Relaxed structures: BaIrO3

In BaIrO3, one Ir atom in 6 (site 2 of 4) was replaced by Co, Cu or Sn. All runs used one cell of 30 atoms, in which the atoms and the lattice relaxed.

Co substituting for Ir (site 2 of 4) in BaIrO3 (C2/m), 1 in 6, spin-polarized, relaxed in r2SCAN:
{"group": "C2/m", "cell": {"a": 10.001, "b": 5.741, "c": 14.909, "beta": 103.38}, "sites": [["Ba", "4i", 0.136, 0, 0.4319], ["Ba", "4i", 0.1479, 0.5, 0.9232], ["Ba", "4i", 0.2268, 0.5, 0.2542], ["Co", "2d", 0, 0.5, 0.5], ["Ir", "2a", 0, 0, 0], ["Ir", "4i", 0.0353, 0, 0.1752], ["Ir", "4i", 0.08, 0.5, 0.6749], ["O", "4i", 0.1069, 0.5, 0.4077], ["O", "4i", 0.1433, 0, 0.9235], ["O", "4i", 0.213, 0, 0.2702], ["O", "8j", 0.0466, 0.2489, 0.7596], ["O", "8j", 0.1011, 0.2333, 0.0946], ["O", "8j", 0.109, 0.2758, 0.5804]]}

Co substituting for Ir (site 2 of 4) in BaIrO3 (C2/m), 1 in 6, spin-polarized, relaxed in PBEsol:
{"group": "C2/m", "cell": {"a": 9.901, "b": 5.674, "c": 14.927, "beta": 103.65}, "sites": [["Ba", "4i", 0.1351, 0, 0.4334], ["Ba", "4i", 0.1495, 0.5, 0.9216], ["Ba", "4i", 0.2214, 0.5, 0.2554], ["Co", "2d", 0, 0.5, 0.5], ["Ir", "2a", 0, 0, 0], ["Ir", "4i", 0.0299, 0, 0.176], ["Ir", "4i", 0.0844, 0.5, 0.6743], ["O", "4i", 0.1055, 0.5, 0.4072], ["O", "4i", 0.1468, 0, 0.9262], ["O", "4i", 0.2056, 0, 0.2743], ["O", "8j", 0.0567, 0.2494, 0.7619], ["O", "8j", 0.0987, 0.2333, 0.0965], ["O", "8j", 0.111, 0.2737, 0.5792]]}

Cu substituting for Ir (site 2 of 4) in BaIrO3 (C2/m), 1 in 6, spin-polarized, relaxed in r2SCAN:
{"group": "C2/m", "cell": {"a": 10.0, "b": 5.746, "c": 15.09, "beta": 104.32}, "sites": [["Ba", "4i", 0.1377, 0, 0.4287], ["Ba", "4i", 0.1454, 0.5, 0.9235], ["Ba", "4i", 0.2344, 0.5, 0.252], ["Cu", "2d", 0, 0.5, 0.5], ["Ir", "2a", 0, 0, 0], ["Ir", "4i", 0.0401, 0, 0.1739], ["Ir", "4i", 0.073, 0.5, 0.6772], ["O", "4i", 0.117, 0.5, 0.3926], ["O", "4i", 0.1403, 0, 0.9235], ["O", "4i", 0.2211, 0, 0.2664], ["O", "8j", 0.0382, 0.2518, 0.7616], ["O", "8j", 0.1029, 0.2338, 0.0935], ["O", "8j", 0.1065, 0.27, 0.5885]]}

Cu substituting for Ir (site 2 of 4) in BaIrO3 (C2/m), 1 in 6, spin-polarized, relaxed in PBEsol (doubtful):
{"group": "C2/m", "cell": {"a": 9.932, "b": 5.659, "c": 15.039, "beta": 103.34}, "sites": [["Ba", "4i", 0.132, 0, 0.4311], ["Ba", "4i", 0.1503, 0.5, 0.9212], ["Ba", "4i", 0.222, 0.5, 0.2572], ["Cu", "2d", 0, 0.5, 0.5], ["Ir", "2a", 0, 0, 0], ["Ir", "4i", 0.027, 0, 0.1749], ["Ir", "4i", 0.09, 0.5, 0.6771], ["O", "4i", 0.1004, 0.5, 0.3952], ["O", "4i", 0.1471, 0, 0.9272], ["O", "4i", 0.2015, 0, 0.2712], ["O", "8j", 0.0572, 0.2518, 0.764], ["O", "8j", 0.0964, 0.2327, 0.0959], ["O", "8j", 0.1198, 0.2668, 0.5884]]}

Sn substituting for Ir (site 2 of 4) in BaIrO3 (C2/m), 1 in 6, spin-polarized, relaxed in r2SCAN:
{"group": "C2/m", "cell": {"a": 10.077, "b": 5.789, "c": 15.183, "beta": 102.95}, "sites": [["Ba", "4i", 0.125, 0, 0.4154], ["Ba", "4i", 0.149, 0.5, 0.9242], ["Ba", "4i", 0.2237, 0.5, 0.2493], ["Ir", "2a", 0, 0, 0], ["Ir", "4i", 0.0307, 0, 0.1707], ["Ir", "4i", 0.0881, 0.5, 0.6833], ["O", "4i", 0.1033, 0.5, 0.3948], ["O", "4i", 0.1451, 0, 0.9267], ["O", "4i", 0.2055, 0, 0.2651], ["O", "8j", 0.0528, 0.2478, 0.7667], ["O", "8j", 0.0988, 0.2313, 0.0928], ["O", "8j", 0.1184, 0.2684, 0.5879], ["Sn", "2d", 0, 0.5, 0.5]]}

Sn substituting for Ir (site 2 of 4) in BaIrO3 (C2/m), 1 in 6, spin-polarized, relaxed in PBEsol (doubtful):
{"group": "C2/m", "cell": {"a": 9.987, "b": 5.715, "c": 15.207, "beta": 102.7}, "sites": [["Ba", "4i", 0.1236, 0, 0.4166], ["Ba", "4i", 0.1514, 0.5, 0.9237], ["Ba", "4i", 0.2166, 0.5, 0.2489], ["Ir", "2a", 0, 0, 0], ["Ir", "4i", 0.0241, 0, 0.1714], ["Ir", "4i", 0.0942, 0.5, 0.6837], ["O", "4i", 0.0992, 0.5, 0.3915], ["O", "4i", 0.1487, 0, 0.9289], ["O", "4i", 0.1964, 0, 0.2677], ["O", "8j", 0.066, 0.2493, 0.77], ["O", "8j", 0.0956, 0.2313, 0.0941], ["O", "8j", 0.1219, 0.2666, 0.588], ["Sn", "2d", 0, 0.5, 0.5]]}
